Relaxed structures: MgZn3S2Se2

A uniaxial stress strained MgZn3S2Se2 along [0001]. Positive strain is tensile. Indices refer to the conventional cell of the ordered crystal (P3m1). The atoms and the rest of the lattice relaxed, so that the only stress is the imposed one.

MgZn3S2Se2 (P3m1), -0.75% uniaxial strain along [0001], relaxed in PBE:
{"group": "P3m1", "cell": {"a": 3.996, "c": 13.019}, "sites": [["Mg", "1a", 0, 0, 0.5107], ["S", "1a", 0, 0, 0.6997], ["S", "1c", "2/3", "1/3", 0.9361], ["Se", "1a", 0, 0, 0.1795], ["Se", "1b", "1/3", "2/3", 0.4341], ["Zn", "1a", 0, 0, 0.9896], ["Zn", "1b", "1/3", "2/3", 0.2449], ["Zn", "1c", "2/3", "1/3", 0.7552]]}

MgZn3S2Se2 (P3m1), -1.5% uniaxial strain along [0001], relaxed in PBE:
{"group": "P3m1", "cell": {"a": 4.004, "c": 12.92}, "sites": [["Mg", "1a", 0, 0, 0.5104], ["S", "1a", 0, 0, 0.7001], ["S", "1c", "2/3", "1/3", 0.9365], ["Se", "1a", 0, 0, 0.1799], ["Se", "1b", "1/3", "2/3", 0.4347], ["Zn", "1a", 0, 0, 0.9891], ["Zn", "1b", "1/3", "2/3", 0.2446], ["Zn", "1c", "2/3", "1/3", 0.7548]]}

MgZn3S2Se2 (P3m1), -2.25% uniaxial strain along [0001], relaxed in PBE:
{"group": "P3m1", "cell": {"a": 4.012, "c": 12.822}, "sites": [["Mg", "1a", 0, 0, 0.51], ["S", "1a", 0, 0, 0.7005], ["S", "1c", "2/3", "1/3", 0.937], ["Se", "1a", 0, 0, 0.1803], ["Se", "1b", "1/3", "2/3", 0.4352], ["Zn", "1a", 0, 0, 0.9886], ["Zn", "1b", "1/3", "2/3", 0.2442], ["Zn", "1c", "2/3", "1/3", 0.7543]]}

MgZn3S2Se2 (P3m1), -2.25% uniaxial strain along [0001], other dimensions held, relaxed in PBE:
{"group": "P3m1", "cell": {"a": 3.989, "c": 12.822}, "sites": [["Mg", "1a", 0, 0, 0.5104], ["S", "1a", 0, 0, 0.7004], ["S", "1c", "2/3", "1/3", 0.9368], ["Se", "1a", 0, 0, 0.18], ["Se", "1b", "1/3", "2/3", 0.4349], ["Zn", "1a", 0, 0, 0.9887], ["Zn", "1b", "1/3", "2/3", 0.2444], ["Zn", "1c", "2/3", "1/3", 0.7544]]}
